Crystal record: Co5Si3 (Cmmm)

Co5Si3 was built from Co5Ge3 (Cmmm) by replacing Ge by Si.

We optimised the atoms and lattice with plane-wave PBEsol in VASP, keeping the symmetry. We then ran v2-sregTM (VASP) on the result. For comparison we relaxed it with the machine-learned potential SevenNet-l3i5.

Computing times, on virtual CPUs of a shared Intel Xeon server
Method | k-points | One run
PBEsol (VASP) | 7×7×9 | not given
v2-sregTM (VASP) | 7×7×9 | not given
SevenNet-l3i5 | n/a | 1.1 s on 1 CPU
PBEsol+DMFT (w2dynamics) | 10×8×8 | 16 min on 8 CPUs
One run is the wall time to compute the 8-atom cell from scratch, at fixed geometry with those k-points, plus any analysis of its bands, orbitals and charges, which differs between methods. DMFT's k-points and times are for primitive cells, which can have fewer atoms, and one run covers its bands and all the iterations of its loop.

The anisotropy is the energy with the spins across an axis, as a mean over such directions, less that with them along it. Here that axis is the orthorhombic axis of 7.25 Å. It is the spin-orbit part alone, with no dipolar or shape energy, for a perfectly ordered crystal at 0 K, from the magnetic force theorem on a finer k-mesh than the one listed (in the first method, 14×14×18). In tests on 17 metals, PBEsol gave the measured sign for 16, but came within a factor of two for only 10. v2-sregTM is a simplified and regularised form of Tao and Mo's meta-GGA. Bulk Co5Si3 was computed with parallel spins. At its relaxed geometry under PBEsol, the lower of two antiparallel starts ends within 15 meV per magnetic atom, so the true order is left open.

The crystal is orthorhombic (Cmmm). Its primitive cell in POSCAR format:
Co5Si3
1.0
0 3.154 -3.6273
0 3.154 3.6273
3.5842 0 0
Co Si
5 3
Direct
0 0 0
0 0.5 0
0.5 0 0
0.2877 0.2877 0.5
0.7123 0.7123 0.5
0.5 0.5 0
0.7873 0.2127 0.5
0.2127 0.7873 0.5

Formation energy (eV/atom): PBEsol gives −0.582, SevenNet-l3i5 gives −0.511
Spin moment per atom (μB): PBEsol gives 0.08, v2-sregTM gives 0.12
Volume per atom (Å³): PBEsol gives 10.25, SevenNet-l3i5 gives 10.66
Magnetocrystalline anisotropy (positive for an easy axis), in meV/atom: PBEsol gives 0.015

It has no band gap in PBEsol, and the states at the Fermi level are mainly Co d. Dynamical mean-field theory (PBEsol+DMFT in w2dynamics; U = 7.3 eV and J = 0.88 eV on Co d) describes the paramagnet at 600 K. Such results depend on U and J. The paramagnet is a Fermi liquid. It has a mass enhancement of 1.5 and no large unscreened d moment.

At 0 K, SevenNet-l3i5 finds no imaginary vibration in a supercell of 64 atoms.